Relaxed structures: Sc5AlN6

Biaxial strain was applied to Sc5AlN6 in the (001) plane. Positive strain is tensile. Indices refer to the conventional cell of the ordered crystal (C2/m). On the cubic axes of the simpler crystal in which Al and Sc aren't told apart, (001) is of the type {511}. The atoms and the rest of the lattice relaxed, so that the only stress is the imposed one.

Sc5AlN6 (C2/m), -0.5% biaxial strain in the (001) plane, relaxed in PBEsol (VASP):
{"group": "C2/m", "cell": {"a": 16.096, "b": 3.104, "c": 5.425, "beta": 109.04}, "sites": [["Al", "2a", 0, 0, 0], ["N", "4i", 0.0776, 0.5, 0.9224], ["N", "4i", 0.0819, 0, 0.411], ["N", "4i", 0.2494, 0.5, 0.7523], ["Sc", "2d", 0, 0.5, 0.5], ["Sc", "4i", 0.1646, 0, 0.8347], ["Sc", "4i", 0.1651, 0.5, 0.3314]]}

Sc5AlN6 (C2/m), -1% biaxial strain in the (001) plane, relaxed in PBEsol (VASP):
{"group": "C2/m", "cell": {"a": 16.015, "b": 3.088, "c": 5.437, "beta": 108.87}, "sites": [["Al", "2a", 0, 0, 0], ["N", "4i", 0.0774, 0.5, 0.9228], ["N", "4i", 0.0821, 0, 0.4122], ["N", "4i", 0.2494, 0.5, 0.7524], ["Sc", "2d", 0, 0.5, 0.5], ["Sc", "4i", 0.1645, 0, 0.8351], ["Sc", "4i", 0.1652, 0.5, 0.3316]]}

Sc5AlN6 (C2/m), -1.5% biaxial strain in the (001) plane, relaxed in PBEsol (VASP):
{"group": "C2/m", "cell": {"a": 15.934, "b": 3.072, "c": 5.45, "beta": 108.7}, "sites": [["Al", "2a", 0, 0, 0], ["N", "4i", 0.0772, 0.5, 0.9233], ["N", "4i", 0.0823, 0, 0.4133], ["N", "4i", 0.2494, 0.5, 0.7526], ["Sc", "2d", 0, 0.5, 0.5], ["Sc", "4i", 0.1644, 0, 0.8355], ["Sc", "4i", 0.1652, 0.5, 0.3318]]}

Sc5AlN6 (C2/m), -1.5% biaxial strain in the (001) plane, other dimensions held, relaxed in PBEsol (VASP):
{"group": "C2/m", "cell": {"a": 15.934, "b": 3.072, "c": 5.406, "beta": 108.96}, "sites": [["Al", "2a", 0, 0, 0], ["N", "4i", 0.0773, 0.5, 0.9227], ["N", "4i", 0.0819, 0, 0.4114], ["N", "4i", 0.2493, 0.5, 0.7523], ["Sc", "2d", 0, 0.5, 0.5], ["Sc", "4i", 0.1644, 0, 0.8349], ["Sc", "4i", 0.1652, 0.5, 0.3315]]}
